Trigonal MgCd2ZnTe4 from first principles

This crystal was built from MgCd2ZnS4 (R3m; itself made from CdS by substitution) by replacing S by Te.

How was it computed?
HSE06: hybrid DFT (our DFT code), gave the structure
r2SCAN: meta-GGA DFT (our DFT code), relaxed for itself
AM05+U: plane-wave DFT (VASP; U = 5 eV on Zn d), at the HSE06 geometry

Computing times, on virtual CPUs of a shared AMD EPYC server
Method | k-points | One run
HSE06 (our DFT code) | 4×4×4 | 2.4 min on 2 CPUs
r2SCAN (our DFT code) | 6×6×6 | 95 s on 1 CPU
AM05+U (VASP) | 6×6×6 | not given
r2SCAN+D4 (VASP) | 6×6×6 | not given
M06-2X (VASP) | 4×4×4 | not given
One run is the wall time to compute the 8-atom cell from scratch, at fixed geometry with those k-points, plus any analysis of its bands, orbitals and charges, which differs between methods. Semilocal runs correct the energies, forces and stresses of HSE06 (our DFT code) for a coarse k-mesh, and a single run's time leaves them out.

Spin-orbit coupling is left out of the properties listed below, though the crystal holds Te. The HSE06 k-mesh is coarse, which can put its gap about 0.05 eV off.

What does the calculation predict?
Band gap (eV): HSE06 gives 1.78, r2SCAN gives 1.39, AM05+U gives 0.93
Formation energy (eV/atom): HSE06 gives −0.702, r2SCAN gives −0.672
Volume per atom (Å³): HSE06 gives 33.35, r2SCAN gives 33.20
Harmonic-mean electron mass (m_e): r2SCAN gives 0.127, AM05+U gives 0.094

In HSE06 the gap is direct. M06-2X typically makes a semiconductor's gap 2.3 eV too wide. The hybrid M06-2X in the program VASP disagrees on the band gap, giving 4.23 eV. GAM in the program VASP disagrees on the formation energy, giving −0.379 eV/atom.

What is known of its stability?
At 0 K, HSE06 finds no imaginary vibration at the zone centre, though PBEsol in our DFT code finds a vibration that is very soft or unstable.

Where are the atoms?
data_MgCd2ZnTe4
_symmetry_space_group_name_H-M 'R3m'
_symmetry_Int_Tables_number 160
_cell_length_a 4.545
_cell_length_b 4.545
_cell_length_c 44.745
_cell_angle_alpha 90
_cell_angle_beta 90
_cell_angle_gamma 120
loop_
_atom_site_label
_atom_site_fract_x
_atom_site_fract_y
_atom_site_fract_z
Mg1 0 0 0.7523
Te1 0 0 0.9369
Te2 0 0 0.184
Te3 0 0 0.4399
Te4 0 0 0.6898
Zn1 0 0 0.4996
Cd1 0 0 0.0002
Cd2 0 0 0.2474